Relaxed structures from a DFT study of interstitial C in MgF2 (P42/mnm)

They can include metastable forms and reference structures, such as a clean host or a free molecule. Learned potentials proposed many of the starting structures, and made any amorphous part.

A periodic cell (CF52Mg26, charge -3, net moment 1 μB), relaxed in HSE06:
79
Lattice="9.2388 0 -3.0447 0 4.6194 -9.1341 4.6194 9.2388 0" pbc="T T T"
F 8.597 5.76 -10.676
F 8.316 10.021 -10.66
Mg 6.807 6.816 -10.587
F 10.139 8.267 -10.622
Mg 11.39 11.291 -10.631
F 9.72 12.286 -10.612
F 6.4 4.92 -10.26
Mg 9.183 4.612 -9.204
Mg 4.714 4.693 -9.206
F 1.447 6.012 -9.185
F 6.157 10.728 -9.184
Mg 4.673 13.831 -9.151
F 10.662 6.019 -9.108
F 7.833 7.759 -9.117
F 3.131 7.931 -9.147
Mg 9.189 9.135 -9.122
Mg 4.304 10.334 -9.142
F 12.495 12.322 -9.108
F 10.625 10.47 -9.012
F 7.874 12.516 -9.028
F 5.633 6.443 -8.792
F 8.243 5.491 -7.66
Mg 2.353 6.924 -7.665
F 5.583 3.728 -7.642
F 3.648 5.466 -7.576
F 10.137 8.277 -7.596
F 8.319 10.107 -7.626
F 12.96 10.085 -7.566
Mg 11.559 11.5 -7.633
Mg 6.979 11.574 -7.582
F 1.051 3.785 -7.54
Mg 6.887 7.034 -7.548
F 5.763 8.57 -7.405
F 3.564 9.951 -7.41
F 7.843 3.197 -6.164
F 10.59 5.981 -6.165
F 3.278 3.218 -6.08
Mg 4.634 4.632 -6.136
Mg 9.218 4.587 -6.148
F 7.938 7.727 -6.067
F 3.28 7.76 -6.071
Mg 9.211 9.236 -6.059
F 10.653 10.621 -6.127
F 5.921 10.772 -6.095
F 6.006 6.043 -6.048
Mg 4.668 9.206 -6.031
F 8.226 10.173 -4.777
F 8.413 0.978 -4.663
F 10.106 3.603 -4.668
F 5.607 3.733 -4.67
F 10.172 8.26 -4.7
Mg 2.322 2.298 -4.58
Mg 6.978 2.311 -4.634
F 0.913 3.735 -4.604
F 8.272 5.388 -4.614
F 3.742 5.485 -4.579
Mg 11.49 6.811 -4.618
Mg 2.336 6.89 -4.586
Mg 6.97 6.899 -4.544
F 5.569 8.309 -4.544
F 5.997 1.445 -3.259
F 10.545 5.731 -3.17
F 7.911 7.76 -3.175
F 1.414 1.418 -3.08
F 7.816 3.138 -3.069
F 3.254 3.197 -3.113
Mg 9.189 4.441 -3.076
Mg 4.728 4.531 -3.086
F 3.245 7.791 -3.098
F 6.047 6.014 -3.028
C 12.492 7.692 -2.987
Mg 4.684 9.192 -3.017
Mg 10.548 8.82 -2.863
F 3.631 5.423 -1.775
F 5.611 3.675 -1.654
Mg 7.195 7.048 -1.564
F 5.734 8.391 -1.593
F 3.751 0.91 -1.485
Mg 2.429 2.291 -1.535

A periodic cell (CF52Mg26, charge -4), relaxed in HSE06:
79
Lattice="9.2388 0 -3.0447 0 4.6194 -9.1341 4.6194 9.2388 0" pbc="T T T"
F 8.609 5.815 -10.664
F 8.32 10.024 -10.662
Mg 6.835 6.829 -10.589
F 10.127 8.256 -10.617
Mg 11.492 11.369 -10.597
F 9.746 12.328 -10.6
F 6.417 4.967 -10.215
Mg 9.148 4.585 -9.246
Mg 4.72 4.688 -9.224
F 1.404 5.987 -9.196
F 3.088 7.85 -9.151
Mg 4.291 10.55 -9.158
F 6.186 10.713 -9.188
F 10.637 6.016 -9.105
F 7.826 7.779 -9.105
Mg 9.2 9.15 -9.13
Mg 4.635 13.788 -9.146
F 10.638 10.479 -9.015
F 12.509 12.323 -8.992
F 7.896 12.495 -9.021
F 5.596 6.459 -8.758
F 8.24 5.492 -7.671
Mg 2.319 6.887 -7.673
F 5.573 3.721 -7.632
F 3.628 5.437 -7.571
F 10.13 8.284 -7.606
F 8.327 10.111 -7.624
F 12.948 10.072 -7.565
Mg 11.538 11.478 -7.598
Mg 6.974 11.572 -7.582
F 1.134 3.841 -7.518
Mg 6.891 7.016 -7.546
F 3.577 9.897 -7.449
F 5.827 8.561 -7.334
F 7.825 3.213 -6.156
Mg 9.219 4.6 -6.154
F 10.587 5.996 -6.165
F 3.293 3.191 -6.073
Mg 4.625 4.621 -6.135
F 3.275 7.73 -6.086
F 7.953 7.688 -6.067
Mg 9.193 9.222 -6.054
F 10.633 10.623 -6.103
F 5.887 10.796 -6.104
F 6 6.024 -6.043
Mg 4.649 9.197 -6.042
F 8.169 10.152 -4.802
F 8.43 1.027 -4.696
F 10.097 3.597 -4.687
F 5.597 3.727 -4.662
F 10.13 8.281 -4.702
Mg 2.297 2.298 -4.586
Mg 6.984 2.319 -4.62
F 0.921 3.751 -4.604
F 8.257 5.378 -4.621
F 3.723 5.456 -4.585
Mg 2.317 6.872 -4.604
Mg 11.545 6.887 -4.63
Mg 6.96 6.889 -4.545
F 5.57 8.309 -4.548
F 6.006 1.452 -3.247
F 10.538 5.742 -3.176
F 7.904 7.731 -3.179
F 3.254 7.79 -3.196
F 1.395 1.411 -3.101
F 3.252 3.164 -3.12
F 7.829 3.16 -3.075
Mg 4.71 4.518 -3.071
Mg 9.215 4.455 -3.084
F 6.03 6.005 -3.035
C 12.48 7.708 -2.995
Mg 4.669 9.167 -3.003
Mg 10.701 8.813 -2.866
F 3.624 5.372 -1.762
F 5.633 3.651 -1.681
Mg 7.213 7.052 -1.561
F 5.784 8.406 -1.611
F 3.719 0.896 -1.474
Mg 2.397 2.266 -1.541

A periodic cell (CF52Mg26, charge +4), relaxed in DD-RSH-CAM:
79
Lattice="9.2388 0 -3.0447 0 4.6194 -9.1341 4.6194 9.2388 0" pbc="T T T"
F 8.365 5.436 -10.662
F 10.113 8.427 -10.734
F 8.274 10.172 -10.699
Mg 7.046 6.816 -10.634
Mg 12.122 11.484 -10.422
F 10.734 10.748 -9.28
F 6.02 5.925 -9.196
F 3.165 7.808 -9.153
F 7.81 7.838 -9.183
Mg 9.264 9.28 -9.178
F 7.746 12.498 -9.226
Mg 9.286 4.687 -9.091
F 1.364 6.014 -9.099
F 10.609 6.088 -9.133
Mg 4.704 8.989 -9.128
F 5.995 10.489 -9.09
Mg 4.66 13.839 -9.137
F 7.872 3.327 -8.985
Mg 4.427 4.763 -9.04
F 5.382 3.681 -7.655
Mg 6.959 6.866 -7.658
F 3.817 9.95 -7.659
F 8.318 10.245 -7.743
F 12.98 10.174 -7.672
F 3.607 5.562 -7.551
F 8.394 5.599 -7.578
Mg 2.26 6.989 -7.591
Mg 11.483 6.991 -7.647
F 5.545 8.168 -7.595
F 10.078 8.409 -7.598
Mg 6.873 11.545 -7.627
Mg 11.493 11.575 -7.58
F 5.397 12.832 -7.615
F 5.993 5.879 -6.17
Mg 9.043 9.401 -6.22
F 3.092 3.219 -6.101
F 7.793 3.242 -6.067
Mg 4.502 4.566 -6.115
Mg 9.218 4.681 -6.075
F 3.177 7.855 -6.079
Mg 4.664 9.113 -6.078
F 6.001 10.572 -6.134
F 10.623 10.584 -6.069
F 10.717 6.13 -5.95
F 7.827 7.847 -6.04
Mg 12.019 6.867 -4.752
Mg 6.778 6.806 -4.75
Mg 7.03 2.217 -4.628
Mg 2.098 2.326 -4.646
F 3.74 5.541 -4.552
F 12.996 10.067 -4.578
F 8.331 10.305 -4.587
F 0.896 3.794 -4.517
F 10.086 3.817 -4.51
F 8.275 5.558 -4.537
F 5.592 8.307 -4.536
F 5.353 3.438 -4.419
F 10.103 8.279 -4.109
F 3.266 7.899 -3.153
F 6.215 1.278 -3.075
Mg 4.502 1.896 -3.057
F 7.758 3.13 -3.063
Mg 4.666 4.701 -3.105
F 6.1 6.051 -3.069
Mg 4.644 9.291 -3.103
F 1.389 1.439 -3.033
F 3.153 3.209 -3.037
Mg 9.005 4.478 -3.043
F 10.125 6.489 -3.046
F 12.413 7.642 -3.039
F 8.379 7.735 -3.046
C 9.661 7.712 -3.042
F 10.1 8.283 -1.981
F 5.398 3.402 -1.723
F 3.713 1.054 -1.534
Mg 2.118 2.35 -1.452
F 3.892 5.413 -1.505
F 5.467 8.232 -1.549
Mg 6.765 6.796 -1.388

A periodic cell (CF52Mg26, charge +3, net moment 1 μB), relaxed in DD-RSH-CAM:
79
Lattice="9.2388 0 -3.0447 0 4.6194 -9.1341 4.6194 9.2388 0" pbc="T T T"
F 10.363 13.146 -10.855
F 8.135 5.488 -10.661
F 10.249 8.254 -10.679
Mg 6.949 7.12 -10.57
F 8.448 9.973 -10.62
Mg 11.576 11.382 -10.63
F 1.325 5.777 -9.151
F 10.633 6.037 -9.19
F 3.2 7.757 -9.151
F 7.989 12.389 -9.19
F 12.486 12.477 -9.22
C 0.789 4.602 -9.147
Mg 4.713 4.689 -9.141
F 6.029 6.128 -9.126
F 7.938 7.806 -9.072
Mg 9.398 9.12 -9.103
Mg 4.657 9.237 -9.125
F 6.106 10.677 -9.128
F 10.648 10.653 -9.131
Mg 9.09 4.78 -9.035
F 1.101 3.96 -8.077
F 3.692 5.532 -7.655
F 12.944 10.226 -7.695
F 5.571 3.791 -7.642
F 5.576 8.378 -7.609
F 3.722 10.047 -7.61
F 8.474 10.025 -7.619
Mg 7.2 11.372 -7.645
Mg 11.547 11.61 -7.645
F 8.286 5.574 -7.527
Mg 2.501 7.048 -7.472
Mg 6.95 6.996 -7.54
F 10.267 8.309 -7.542
F 3.228 3.236 -6.185
F 6.052 10.725 -6.191
F 7.881 3.234 -6.134
Mg 9.234 4.647 -6.07
Mg 4.63 4.671 -6.114
F 10.639 6.029 -6.075
F 5.994 6.112 -6.065
Mg 9.34 9.234 -6.059
Mg 4.704 9.268 -6.08
F 10.652 10.717 -6.094
F 7.916 7.845 -5.992
F 3.31 7.852 -5.976
Mg 2.28 2.375 -4.65
Mg 6.914 2.503 -4.646
F 10.186 3.693 -4.58
F 0.879 3.783 -4.623
F 5.555 3.826 -4.592
F 3.717 5.535 -4.578
Mg 11.564 6.764 -4.572
F 12.746 10.105 -4.567
F 8.313 10.15 -4.607
F 8.33 5.496 -4.517
Mg 2.36 6.905 -4.518
Mg 6.915 6.942 -4.541
F 5.549 8.434 -4.489
F 10.373 8.502 -4.355
F 3.281 3.235 -3.177
Mg 9.292 4.552 -3.056
Mg 4.652 4.68 -3.076
Mg 9.017 9.302 -3.05
Mg 4.466 9.39 -3.14
F 1.386 1.442 -3.006
F 5.994 1.506 -3.044
F 7.865 3.183 -3.047
F 10.63 5.98 -3.032
F 6.03 6.094 -2.964
F 12.506 7.602 -3.036
F 7.834 7.806 -2.964
Mg 11.833 9.31 -3.041
F 3.286 7.814 -2.947
Mg 2.442 2.476 -1.676
F 3.664 0.918 -1.491
F 5.552 3.79 -1.527
F 3.703 5.425 -1.518
Mg 7.16 6.696 -1.507
F 5.702 8.579 -1.09

A periodic cell (CF52Mg26, charge +2), relaxed in DD-RSH-CAM:
79
Lattice="9.2388 0 -3.0447 0 4.6194 -9.1341 4.6194 9.2388 0" pbc="T T T"
F 10.193 8.227 -10.665
F 10.213 13 -10.692
F 8.4 9.987 -10.64
Mg 11.493 11.451 -10.645
Mg 6.888 7.102 -10.533
F 8.161 5.608 -10.431
C 0.771 4.631 -9.153
F 1.585 5.75 -9.17
F 10.655 6.02 -9.151
F 8.042 12.339 -9.162
F 12.49 12.478 -9.205
Mg 4.695 4.655 -9.144
F 5.981 6.135 -9.088
F 3.194 7.784 -9.147
F 7.855 7.867 -9.052
Mg 9.341 9.147 -9.104
Mg 4.615 9.265 -9.129
F 10.641 10.63 -9.129
F 6.09 10.662 -9.132
Mg 9.136 4.752 -8.992
F 1.264 3.962 -8.083
F 12.943 10.219 -7.706
Mg 11.537 11.601 -7.658
F 5.571 3.785 -7.622
F 3.729 5.535 -7.624
F 10.22 8.308 -7.564
F 5.526 8.382 -7.616
F 3.699 10.123 -7.629
F 8.423 10.054 -7.61
Mg 7.147 11.43 -7.647
F 8.3 5.585 -7.511
Mg 2.451 6.993 -7.511
Mg 6.915 6.988 -7.536
F 7.829 3.272 -6.15
F 6.048 10.723 -6.172
F 3.236 3.231 -6.149
Mg 9.237 4.627 -6.057
Mg 4.629 4.663 -6.103
F 10.645 6.005 -6.093
Mg 9.289 9.229 -6.065
Mg 4.662 9.288 -6.114
F 10.594 10.732 -6.13
F 6.001 6.085 -6.045
F 3.269 7.861 -6.023
F 7.853 7.855 -6.018
F 12.775 10.225 -4.799
Mg 6.868 2.476 -4.681
Mg 2.315 2.345 -4.622
F 10.158 3.644 -4.57
F 0.887 3.752 -4.59
F 3.718 5.553 -4.578
Mg 11.486 6.83 -4.575
F 8.36 10.162 -4.553
F 5.517 3.799 -4.55
F 8.321 5.476 -4.518
Mg 2.348 6.927 -4.53
Mg 6.925 6.945 -4.535
F 5.537 8.415 -4.543
F 10.194 8.357 -4.533
Mg 4.523 9.364 -3.177
F 6.212 1.29 -3.052
F 3.246 3.257 -3.127
Mg 4.605 4.71 -3.054
Mg 9.193 9.21 -3.051
Mg 7.91 0.315 -3.046
F 1.413 1.419 -3.045
F 7.843 3.125 -3.043
Mg 9.266 4.525 -3.049
F 10.598 5.942 -3.04
F 6.018 6.103 -2.964
F 12.306 7.715 -3.047
F 3.279 7.829 -2.979
F 7.846 7.806 -2.988
F 3.765 0.935 -1.552
Mg 2.428 2.389 -1.641
F 5.498 3.774 -1.54
F 3.687 5.504 -1.505
Mg 7.13 6.77 -1.493
F 5.859 8.568 -1.096

A periodic cell (CF52Mg26, charge +1, net moment 1 μB), relaxed in DD-RSH-CAM:
79
Lattice="9.2388 0 -3.0447 0 4.6194 -9.1341 4.6194 9.2388 0" pbc="T T T"
F 8.265 5.411 -10.705
Mg 6.892 6.915 -10.657
F 10.206 8.354 -10.624
F 8.307 10.058 -10.647
Mg 11.452 11.475 -10.615
F 10.133 12.965 -10.647
F 12.493 12.44 -9.179
Mg 4.608 4.633 -9.117
Mg 9.186 4.712 -9.09
F 6.026 6.026 -9.129
F 10.677 6.064 -9.122
F 3.19 7.807 -9.136
F 7.851 7.775 -9.149
Mg 9.248 9.189 -9.119
Mg 4.627 9.254 -9.129
F 10.635 10.623 -9.087
F 6.013 10.68 -9.095
F 8.036 12.213 -9.141
C 1.902 4.898 -8.898
F 1.253 6.082 -8.711
F 1.097 4.009 -7.844
F 5.544 3.744 -7.608
F 8.32 5.529 -7.588
Mg 6.921 6.937 -7.593
F 10.158 8.292 -7.598
F 5.522 8.353 -7.61
F 8.368 10.03 -7.583
F 3.685 10.106 -7.603
F 13.004 10.194 -7.609
Mg 7.104 11.431 -7.636
Mg 11.56 11.561 -7.612
F 3.859 5.694 -7.501
Mg 2.487 7.128 -7.431
F 3.233 3.239 -6.153
F 6.041 10.716 -6.158
F 7.836 3.212 -6.09
Mg 9.223 4.59 -6.083
Mg 4.676 4.652 -6.069
F 6.074 6.038 -6.054
F 10.629 5.963 -6.094
F 7.857 7.825 -6.077
Mg 9.288 9.194 -6.068
Mg 4.674 9.297 -6.075
F 10.652 10.643 -6.096
F 3.276 7.923 -5.938
Mg 2.328 2.329 -4.623
Mg 6.902 2.331 -4.586
F 0.899 3.731 -4.615
F 5.547 3.734 -4.564
F 10.172 3.663 -4.554
F 8.354 5.492 -4.556
F 3.745 5.551 -4.561
Mg 11.467 6.823 -4.574
Mg 6.97 6.938 -4.556
F 5.578 8.377 -4.573
F 8.345 10.146 -4.584
F 12.94 10.164 -4.62
Mg 2.32 6.917 -4.51
F 10.133 8.293 -4.54
F 3.262 3.28 -3.164
Mg 13.469 9.081 -3.19
F 6.047 1.384 -3.07
Mg 4.665 4.668 -3.06
Mg 4.622 9.224 -3.091
F 1.46 1.436 -3.028
F 7.855 3.153 -3.037
Mg 9.213 4.579 -3.03
F 6.063 6.018 -3.05
F 10.589 5.954 -3.027
F 12.324 7.673 -3.026
F 3.157 7.825 -3.004
F 7.824 7.849 -3.006
Mg 9.239 9.236 -3.046
Mg 2.462 2.459 -1.671
F 3.766 0.996 -1.555
F 5.317 8.183 -1.591
F 5.511 3.718 -1.52
F 3.69 5.475 -1.521
Mg 6.936 6.897 -1.522

A periodic cell (CF52Mg26, net moment 2 μB), relaxed in DD-RSH-CAM:
79
Lattice="9.2388 0 -3.0447 0 4.6194 -9.1341 4.6194 9.2388 0" pbc="T T T"
Mg 6.917 6.903 -10.651
F 8.236 5.364 -10.631
F 10.279 8.406 -10.57
F 8.372 10.114 -10.632
Mg 11.517 11.455 -10.611
F 10.163 12.911 -10.64
Mg 4.657 4.606 -9.125
Mg 9.263 4.589 -9.142
C 1.334 6.045 -9.131
F 6.042 6.019 -9.117
F 10.701 6.03 -9.122
F 7.873 7.788 -9.149
F 3.313 7.864 -9.117
Mg 9.266 9.214 -9.109
Mg 4.673 9.25 -9.119
F 6.063 10.629 -9.131
F 10.653 10.622 -9.075
F 7.861 12.447 -9.128
F 12.473 12.388 -9.115
F 5.567 3.703 -7.605
F 3.81 5.542 -7.583
F 8.357 5.483 -7.619
Mg 6.966 6.904 -7.607
F 5.573 8.33 -7.591
F 10.174 8.315 -7.595
F 3.74 10.096 -7.578
F 8.35 10.11 -7.603
F 13.005 10.121 -7.583
Mg 6.966 11.533 -7.615
Mg 11.587 11.523 -7.587
F 5.476 12.841 -7.604
Mg 2.499 7.01 -7.508
F 3.24 3.203 -6.113
F 7.882 3.165 -6.054
Mg 4.661 4.601 -6.087
Mg 9.27 4.593 -6.103
F 6.07 6.012 -6.077
F 10.648 6.006 -6.117
F 7.874 7.803 -6.091
Mg 4.695 9.242 -6.054
Mg 9.27 9.211 -6.083
F 6.077 10.626 -6.089
F 10.652 10.632 -6.088
F 3.314 7.836 -5.998
Mg 2.35 2.292 -4.593
Mg 6.923 2.28 -4.559
F 0.937 3.694 -4.585
F 5.534 3.693 -4.601
F 10.294 3.795 -4.642
F 3.763 5.514 -4.569
F 8.378 5.492 -4.573
Mg 11.518 6.832 -4.58
Mg 6.982 6.906 -4.564
F 10.16 8.289 -4.564
F 12.854 9.974 -4.582
F 8.371 10.112 -4.567
Mg 2.344 6.905 -4.538
F 5.589 8.329 -4.539
F 9.481 2.155 -3.057
F 3.314 3.214 -3.129
Mg 4.698 4.623 -3.06
F 1.472 1.416 -3.047
F 6.048 1.365 -3.045
F 7.616 3.362 -3.033
Mg 9.253 4.551 -3.038
F 6.081 6.004 -3.045
F 10.619 5.964 -3.029
F 12.389 7.662 -3.03
F 3.236 7.772 -3.027
F 7.871 7.807 -3.03
Mg 13.701 8.975 -3.04
Mg 4.656 9.207 -3.023
Mg 9.277 9.194 -3.045
Mg 2.511 2.393 -1.612
F 3.818 0.918 -1.544
F 5.51 3.689 -1.499
F 3.736 5.481 -1.532
Mg 6.976 6.903 -1.518
F 5.487 8.22 -1.519

A periodic cell (CF52Mg26, charge -1, net moment 1 μB), relaxed in DD-RSH-CAM:
79
Lattice="9.2388 0 -3.0447 0 4.6194 -9.1341 4.6194 9.2388 0" pbc="T T T"
Mg 6.936 6.909 -10.659
F 8.189 5.374 -10.574
F 8.382 10.108 -10.639
Mg 11.54 11.472 -10.625
F 10.165 12.907 -10.638
F 10.312 8.457 -10.526
Mg 9.265 4.595 -9.156
Mg 4.648 4.607 -9.124
C 1.246 6.008 -9.138
F 6.032 6.03 -9.105
F 10.688 6.016 -9.106
F 7.879 7.803 -9.143
F 3.378 7.926 -9.102
Mg 9.276 9.235 -9.111
Mg 4.693 9.271 -9.113
F 6.093 10.614 -9.126
F 10.655 10.649 -9.075
F 7.863 12.43 -9.123
F 12.466 12.394 -9.095
Mg 4.553 13.651 -9.133
F 5.564 3.702 -7.604
F 3.804 5.519 -7.587
F 8.356 5.491 -7.614
Mg 6.968 6.906 -7.611
Mg 2.432 6.981 -7.619
F 5.606 8.345 -7.579
F 10.18 8.329 -7.597
F 3.772 10.129 -7.567
F 8.356 10.113 -7.593
F 12.997 10.107 -7.595
Mg 6.957 11.523 -7.594
Mg 11.592 11.526 -7.583
F 5.456 12.76 -7.537
F 3.233 3.194 -6.099
F 7.885 3.178 -6.058
Mg 4.646 4.601 -6.09
Mg 9.286 4.611 -6.11
F 6.073 6.004 -6.082
F 10.653 6.035 -6.131
F 3.309 7.807 -6.052
F 7.884 7.797 -6.087
Mg 4.687 9.219 -6.055
Mg 9.281 9.212 -6.079
F 6.096 10.592 -6.058
F 10.647 10.639 -6.097
F 10.332 3.848 -4.691
Mg 2.35 2.287 -4.556
F 0.939 3.697 -4.581
F 5.498 3.662 -4.628
F 3.763 5.498 -4.562
F 8.39 5.485 -4.579
Mg 11.547 6.846 -4.58
Mg 2.353 6.908 -4.573
Mg 6.99 6.884 -4.562
F 10.166 8.291 -4.563
F 12.813 9.978 -4.641
F 8.383 10.107 -4.563
Mg 6.948 2.281 -4.549
F 5.584 8.302 -4.549
F 1.458 1.39 -3.068
F 9.366 2.356 -3.06
F 3.308 3.181 -3.076
Mg 4.706 4.58 -3.051
F 6.092 5.973 -3.065
F 3.231 7.774 -3.06
F 6.049 1.362 -3.043
F 7.464 3.458 -3.041
Mg 9.283 4.439 -3.045
F 10.644 5.956 -3.034
F 12.418 7.7 -3.035
F 7.877 7.799 -3.038
Mg 4.661 9.203 -3.013
Mg 9.282 9.197 -3.038
F 5.477 8.134 -1.586
F 3.82 0.895 -1.537
Mg 2.45 2.365 -1.5
F 5.514 3.689 -1.471
F 3.769 5.508 -1.541
Mg 6.98 6.882 -1.53

A periodic cell (CF52Mg26, charge -2), relaxed in DD-RSH-CAM:
79
Lattice="9.2388 0 -3.0447 0 4.6194 -9.1341 4.6194 9.2388 0" pbc="T T T"
Mg 6.991 6.94 -10.683
F 8.379 10.124 -10.628
Mg 11.558 11.482 -10.624
F 10.179 12.903 -10.636
F 8.147 5.354 -10.535
F 10.283 8.469 -10.504
Mg 9.289 4.608 -9.178
Mg 4.648 4.633 -9.128
C 1.365 5.916 -9.143
F 6.047 6.042 -9.104
F 7.886 7.822 -9.133
F 3.35 7.95 -9.075
Mg 4.671 9.252 -9.102
Mg 9.277 9.256 -9.107
F 6.1 10.588 -9.125
F 10.663 10.657 -9.071
F 7.862 12.43 -9.127
F 12.469 12.391 -9.078
F 10.677 6.006 -8.992
F 5.574 3.699 -7.612
F 3.847 5.517 -7.57
F 8.355 5.498 -7.611
Mg 2.329 6.92 -7.62
Mg 6.97 6.908 -7.615
F 5.61 8.34 -7.566
F 10.189 8.351 -7.585
F 3.781 10.139 -7.553
F 8.363 10.126 -7.588
F 12.992 10.095 -7.599
Mg 6.939 11.523 -7.607
Mg 11.601 11.526 -7.572
F 5.421 12.697 -7.516
F 3.227 3.197 -6.118
F 7.901 3.191 -6.061
Mg 4.655 4.599 -6.094
Mg 9.298 4.631 -6.12
F 6.092 6 -6.08
F 10.664 6.05 -6.115
F 7.894 7.807 -6.088
Mg 4.677 9.204 -6.05
Mg 9.303 9.228 -6.075
F 6.109 10.57 -6.067
F 10.663 10.651 -6.093
F 3.295 7.8 -6.049
F 5.478 3.629 -4.664
F 10.322 3.864 -4.719
F 12.775 9.945 -4.685
Mg 2.365 2.297 -4.582
F 0.944 3.702 -4.588
F 3.786 5.488 -4.551
F 8.393 5.496 -4.59
Mg 11.575 6.846 -4.568
Mg 2.377 6.914 -4.555
Mg 6.999 6.881 -4.561
F 5.584 8.282 -4.559
F 10.18 8.291 -4.561
F 8.411 10.115 -4.571
Mg 7.038 2.312 -4.51
F 6.073 10.607 -3.19
F 9.126 2.434 -3.087
F 3.301 3.167 -3.083
F 6.087 5.979 -3.076
F 3.242 7.77 -3.059
F 6.097 1.367 -3.048
F 7.28 3.617 -3.034
Mg 9.273 4.359 -3.049
Mg 4.741 4.535 -3.045
F 10.662 5.954 -3.03
F 12.426 7.724 -3.03
F 7.885 7.806 -3.044
Mg 4.695 9.209 -2.992
Mg 9.311 9.206 -3.041
F 3.873 0.893 -1.564
F 5.452 8.067 -1.609
Mg 2.354 2.301 -1.509
F 3.785 5.507 -1.546
Mg 6.972 6.879 -1.534
F 5.488 3.661 -1.429
Mg 4.561 9.114 -0.001

A periodic cell (CF52Mg26, charge -3, net moment 1 μB), relaxed in DD-RSH-CAM:
79
Lattice="9.2388 0 -3.0447 0 4.6194 -9.1341 4.6194 9.2388 0" pbc="T T T"
F 8.326 10.028 -10.65
F 9.769 12.297 -10.657
F 8.572 5.712 -10.632
Mg 6.839 6.818 -10.589
F 10.115 8.269 -10.608
Mg 11.378 11.277 -10.639
F 6.31 4.986 -10.323
Mg 9.213 4.599 -9.182
Mg 4.709 4.715 -9.202
F 1.407 6.022 -9.164
F 6.161 10.752 -9.158
Mg 0.066 4.621 -9.147
F 10.671 6.018 -9.1
F 7.834 7.768 -9.104
F 3.045 7.877 -9.132
Mg 9.189 9.141 -9.116
Mg 4.317 10.46 -9.142
F 12.454 12.355 -9.109
F 10.64 10.473 -9.029
F 7.888 12.494 -9.045
F 5.701 6.395 -8.746
F 5.562 3.728 -7.647
F 3.653 5.475 -7.562
F 8.291 5.493 -7.649
Mg 2.33 6.913 -7.646
F 10.124 8.277 -7.595
F 8.339 10.107 -7.622
F 12.975 10.098 -7.579
Mg 11.554 11.505 -7.641
Mg 7.01 11.592 -7.575
F 1.049 3.776 -7.535
Mg 6.918 7.029 -7.524
F 3.618 10.004 -7.429
F 5.773 8.508 -7.319
F 7.832 3.206 -6.18
F 10.612 5.967 -6.167
F 3.264 3.239 -6.082
Mg 4.637 4.634 -6.134
Mg 9.22 4.585 -6.145
F 3.244 7.785 -6.064
Mg 9.225 9.229 -6.056
F 10.675 10.624 -6.147
F 5.953 10.769 -6.101
F 6.034 6.018 -6.037
F 7.938 7.726 -6.042
Mg 4.661 9.214 -6.033
F 8.237 10.206 -4.828
F 8.427 0.981 -4.691
Mg 6.995 2.327 -4.656
F 10.084 3.61 -4.675
F 5.59 3.725 -4.675
F 10.177 8.254 -4.699
Mg 2.324 2.299 -4.581
F 0.901 3.723 -4.598
F 8.288 5.388 -4.615
F 3.749 5.487 -4.584
Mg 11.478 6.793 -4.634
Mg 2.338 6.893 -4.59
Mg 6.949 6.878 -4.543
F 5.54 8.301 -4.541
F 6.073 1.426 -3.311
F 10.555 5.713 -3.174
F 7.843 7.699 -3.153
F 1.419 1.412 -3.092
F 7.854 3.129 -3.096
F 3.218 3.205 -3.109
Mg 9.19 4.45 -3.072
Mg 4.706 4.514 -3.088
F 3.229 7.783 -3.102
F 6.035 5.981 -3.037
C 12.486 7.724 -3
Mg 4.683 9.195 -3.026
Mg 10.59 8.833 -2.887
F 5.624 3.6 -1.74
F 3.673 5.436 -1.744
F 5.71 8.378 -1.598
Mg 2.381 2.295 -1.533
Mg 7.164 7.027 -1.547
F 3.686 0.942 -1.395

A periodic cell (CF52Mg26, charge -4), relaxed in HSE06:
79
Lattice="9.2388 0 -3.0447 0 4.6194 -9.1341 4.6194 9.2388 0" pbc="T T T"
F 8.324 10.021 -10.667
F 8.6 5.801 -10.631
Mg 6.863 6.836 -10.612
F 10.117 8.246 -10.612
Mg 11.486 11.379 -10.617
F 9.746 12.314 -10.582
F 6.347 5.014 -10.275
Mg 9.175 4.581 -9.225
Mg 4.709 4.687 -9.218
F 1.393 6.001 -9.187
Mg 4.288 10.598 -9.159
F 6.182 10.717 -9.183
F 10.647 6.004 -9.096
F 3.079 7.831 -9.145
F 7.817 7.783 -9.108
Mg 9.198 9.151 -9.129
Mg 4.631 13.807 -9.143
F 10.654 10.468 -9.026
F 12.486 12.355 -9.002
F 7.89 12.497 -9.017
F 5.596 6.403 -8.694
F 8.262 5.503 -7.661
Mg 2.319 6.887 -7.663
F 5.564 3.709 -7.63
F 3.604 5.426 -7.556
F 10.123 8.27 -7.612
F 8.335 10.118 -7.622
F 12.962 10.087 -7.575
Mg 11.541 11.48 -7.61
Mg 6.983 11.574 -7.578
F 1.127 3.828 -7.519
Mg 6.902 7.014 -7.541
F 3.596 9.924 -7.455
F 5.836 8.556 -7.329
F 7.82 3.224 -6.166
F 10.604 5.98 -6.163
F 3.295 3.192 -6.067
Mg 4.632 4.626 -6.133
Mg 9.224 4.601 -6.148
F 3.272 7.74 -6.083
F 7.947 7.698 -6.064
Mg 4.652 9.2 -6.051
Mg 9.201 9.223 -6.058
F 10.641 10.614 -6.124
F 5.909 10.786 -6.1
F 6.013 6.019 -6.029
F 8.184 10.156 -4.802
F 8.443 1.043 -4.708
F 10.089 3.589 -4.687
F 5.605 3.732 -4.663
F 10.113 8.25 -4.718
Mg 2.308 2.294 -4.581
Mg 6.985 2.318 -4.641
F 0.918 3.739 -4.599
F 8.268 5.38 -4.609
F 3.734 5.469 -4.582
Mg 2.322 6.873 -4.601
Mg 11.543 6.881 -4.625
F 5.567 8.304 -4.551
Mg 6.967 6.894 -4.542
F 5.986 1.45 -3.303
F 10.544 5.715 -3.173
F 7.901 7.739 -3.174
F 3.249 7.8 -3.196
F 1.401 1.406 -3.102
F 7.83 3.143 -3.077
F 3.242 3.177 -3.118
Mg 9.212 4.445 -3.078
Mg 4.715 4.515 -3.065
F 6.051 6 -3.027
C 12.464 7.744 -3.006
Mg 4.671 9.17 -3.006
Mg 10.659 8.815 -2.891
F 3.646 5.385 -1.756
F 5.629 3.619 -1.688
Mg 7.217 7.052 -1.553
F 5.78 8.399 -1.612
F 3.687 0.886 -1.459
Mg 2.39 2.27 -1.543
